Crystal record: LiHgSeH (R-3m)

This crystal was modelled from NaZnSeH (R-3m) by replacing Na by Li, then replacing Zn by Hg.

How was it computed?
The geometry is from HSE06 (VASP, 520 eV cutoff) under symmetry constraints. Values from r2SCAN (VASP) and the machine-learned potential PET-OMat-S follow a separate relaxation.

Computing times, on virtual CPUs of a shared Intel Xeon server
Method | k-points | One run
HSE06 (VASP) | 4×4×4 | 6 min on 8 CPUs
r2SCAN (VASP) | 8×8×8 | 4.7 min on 2 CPUs
r2SCAN+rVV10 (VASP) | 8×8×8 | 13 min on 2 CPUs
TASK (VASP) | 8×8×8 | 9.9 min on 1 CPU
PBEsol0 (VASP) | 4×4×4 | 2.2 min on 12 CPUs
PET-OMat-S | n/a | under 1 s on 1 CPU
One run is the wall time to compute the 8-atom cell from scratch, at fixed geometry with those k-points, plus any analysis of its bands, orbitals and charges, which differs between methods. Semilocal runs correct the energies, forces and stresses of HSE06 (VASP) for a coarse k-mesh, and a single run's time leaves them out.

A machine-learned potential finds that this structure, once disturbed, distorts and gains at least 30 meV per atom. Spin-orbit coupling is left out of the properties listed below, though the crystal holds Hg. The HSE06 k-mesh is coarse, which can put its gap about 0.05 eV off.

Where are the atoms?
The crystal is trigonal (R-3m). Its primitive cell in POSCAR format:
LiHgSeH
1.0
2.0449 3.5419 0
-2.0449 3.5419 0
0 -2.3613 10.3417
H Li Hg Se
2 2 2 2
Direct
0.1839 0.1839 0.5516
0.8161 0.8161 0.4484
0 0 0
0.5 0.5 0.5
0.2396 0.2396 0.7188
0.7604 0.7604 0.2812
0.3848 0.3848 0.1545
0.6152 0.6152 0.8455

What does the calculation predict?
Band gap (eV): HSE06 gives 1.81, r2SCAN gives 1.41
Formation energy (eV/atom): HSE06 gives −0.351, r2SCAN gives −0.356, PET-OMat-S gives −0.293
Volume per atom (Å³): HSE06 gives 18.73, r2SCAN gives 18.58, PET-OMat-S gives 18.91
Harmonic-mean electron mass (m_e): HSE06 gives 0.163, r2SCAN gives 0.163

In HSE06 the gap is direct; the valence edge is mainly Se p and H s; the conduction edge is mainly Hg s and Se s. Local-orbital PBEsol+D3(BJ) in the program SIESTA disagrees on the band gap, giving 0.55 eV. PBEsol+D3(BJ) in the program Quantum ESPRESSO disagrees on the band gap, giving 0.73 eV.

What is known of its stability?
At 0 K, PET-OMat-S finds it unstable against strain.